Relaxed structures: Pt4NiCu5

Biaxial strain was applied to Pt4NiCu5 in the (001) plane. Positive strain is tensile. Indices refer to the conventional cell of the ordered crystal (P4/mmm). The atoms and the rest of the lattice relaxed, so that the only stress is the imposed one.

Pt4NiCu5 (P4/mmm), spin-polarized, relaxed in r2SCAN (VASP):
{"group": "P4/mmm", "cell": {"a": 2.748, "c": 17.231}, "sites": [["Cu", "1c", 0.5, 0.5, 0], ["Cu", "2h", 0.5, 0.5, 0.2073], ["Cu", "2h", 0.5, 0.5, 0.4135], ["Ni", "1b", 0, 0, 0.5], ["Pt", "2g", 0, 0, 0.1037], ["Pt", "2g", 0, 0, 0.3114]]}

Pt4NiCu5 (P4/mmm), -1% biaxial strain in the (001) plane, spin-polarized, relaxed in r2SCAN (VASP):
{"group": "P4/mmm", "cell": {"a": 2.721, "c": 17.536}, "sites": [["Cu", "1c", 0.5, 0.5, 0], ["Cu", "2h", 0.5, 0.5, 0.2068], ["Cu", "2h", 0.5, 0.5, 0.4129], ["Ni", "1b", 0, 0, 0.5], ["Pt", "2g", 0, 0, 0.1035], ["Pt", "2g", 0, 0, 0.3108]]}

Pt4NiCu5 (P4/mmm), -1% biaxial strain in the (001) plane, spin-polarized, relaxed in PBEsol (VASP):
{"group": "P4/mmm", "cell": {"a": 2.699, "c": 17.514}, "sites": [["Cu", "1c", 0.5, 0.5, 0], ["Cu", "2h", 0.5, 0.5, 0.2068], ["Cu", "2h", 0.5, 0.5, 0.4127], ["Ni", "1b", 0, 0, 0.5], ["Pt", "2g", 0, 0, 0.1034], ["Pt", "2g", 0, 0, 0.3105]]}

Pt4NiCu5 (P4/mmm), +1% biaxial strain in the (001) plane, spin-polarized, relaxed in r2SCAN (VASP):
{"group": "P4/mmm", "cell": {"a": 2.776, "c": 16.933}, "sites": [["Cu", "1c", 0.5, 0.5, 0], ["Cu", "2h", 0.5, 0.5, 0.2076], ["Cu", "2h", 0.5, 0.5, 0.4143], ["Ni", "1b", 0, 0, 0.5], ["Pt", "2g", 0, 0, 0.104], ["Pt", "2g", 0, 0, 0.312]]}

Pt4NiCu5 (P4/mmm), +1% biaxial strain in the (001) plane, spin-polarized, relaxed in PBEsol (VASP):
{"group": "P4/mmm", "cell": {"a": 2.754, "c": 16.913}, "sites": [["Cu", "1c", 0.5, 0.5, 0], ["Cu", "2h", 0.5, 0.5, 0.2074], ["Cu", "2h", 0.5, 0.5, 0.4138], ["Ni", "1b", 0, 0, 0.5], ["Pt", "2g", 0, 0, 0.1038], ["Pt", "2g", 0, 0, 0.3115]]}

Pt4NiCu5 (P4/mmm), +2% biaxial strain in the (001) plane, spin-polarized, relaxed in r2SCAN (VASP):
{"group": "P4/mmm", "cell": {"a": 2.803, "c": 16.624}, "sites": [["Cu", "1c", 0.5, 0.5, 0], ["Cu", "2h", 0.5, 0.5, 0.2084], ["Cu", "2h", 0.5, 0.5, 0.4151], ["Ni", "1b", 0, 0, 0.5], ["Pt", "2g", 0, 0, 0.1044], ["Pt", "2g", 0, 0, 0.3129]]}

Pt4NiCu5 (P4/mmm), +2% biaxial strain in the (001) plane, spin-polarized, relaxed in PBEsol (VASP):
{"group": "P4/mmm", "cell": {"a": 2.781, "c": 16.602}, "sites": [["Cu", "1c", 0.5, 0.5, 0], ["Cu", "2h", 0.5, 0.5, 0.2079], ["Cu", "2h", 0.5, 0.5, 0.4145], ["Ni", "1b", 0, 0, 0.5], ["Pt", "2g", 0, 0, 0.1041], ["Pt", "2g", 0, 0, 0.3122]]}

Pt4NiCu5 (P4/mmm), +2% biaxial strain in the (001) plane, other dimensions held, spin-polarized, relaxed in r2SCAN (VASP):
{"group": "P4/mmm", "cell": {"a": 2.803, "c": 17.23}, "sites": [["Cu", "1c", 0.5, 0.5, 0], ["Cu", "2h", 0.5, 0.5, 0.2073], ["Cu", "2h", 0.5, 0.5, 0.4134], ["Ni", "1b", 0, 0, 0.5], ["Pt", "2g", 0, 0, 0.1038], ["Pt", "2g", 0, 0, 0.3116]]}

Pt4NiCu5 (P4/mmm), +2% biaxial strain in the (001) plane, other dimensions held, spin-polarized, relaxed in PBEsol (VASP):
{"group": "P4/mmm", "cell": {"a": 2.781, "c": 17.212}, "sites": [["Cu", "1c", 0.5, 0.5, 0], ["Cu", "2h", 0.5, 0.5, 0.2071], ["Cu", "2h", 0.5, 0.5, 0.413], ["Ni", "1b", 0, 0, 0.5], ["Pt", "2g", 0, 0, 0.1037], ["Pt", "2g", 0, 0, 0.311]]}
